Relaxed structures: Li2O

Hydrostatic pressure was applied to Li2O. The atoms and the lattice relaxed at each pressure.

Li2O (Fm-3m), at 3 GPa, relaxed in PBEsol (VASP):
{"group": "Fm-3m", "cell": {"a": 4.535}, "sites": [["Li", "8c", 0.25, 0.25, 0.25], ["O", "4a", 0, 0, 0]]}

Li2O (Fm-3m), at 3 GPa, relaxed in LDA (GPAW):
{"group": "Fm-3m", "cell": {"a": 4.514}, "sites": [["Li", "8c", 0.25, 0.25, 0.25], ["O", "4a", 0, 0, 0]]}

Li2O (Fm-3m), at 6 GPa, relaxed in PBEsol (VASP):
{"group": "Fm-3m", "cell": {"a": 4.49}, "sites": [["Li", "8c", 0.25, 0.25, 0.25], ["O", "4a", 0, 0, 0]]}

Li2O (Fm-3m), at 6 GPa, relaxed in LDA (GPAW):
{"group": "Fm-3m", "cell": {"a": 4.474}, "sites": [["Li", "8c", 0.25, 0.25, 0.25], ["O", "4a", 0, 0, 0]]}

Li2O (Fm-3m), at 9 GPa, relaxed in PBEsol (VASP):
{"group": "Fm-3m", "cell": {"a": 4.451}, "sites": [["Li", "8c", 0.25, 0.25, 0.25], ["O", "4a", 0, 0, 0]]}

Li2O (Fm-3m), at 9 GPa, relaxed in LDA (GPAW):
{"group": "Fm-3m", "cell": {"a": 4.438}, "sites": [["Li", "8c", 0.25, 0.25, 0.25], ["O", "4a", 0, 0, 0]]}
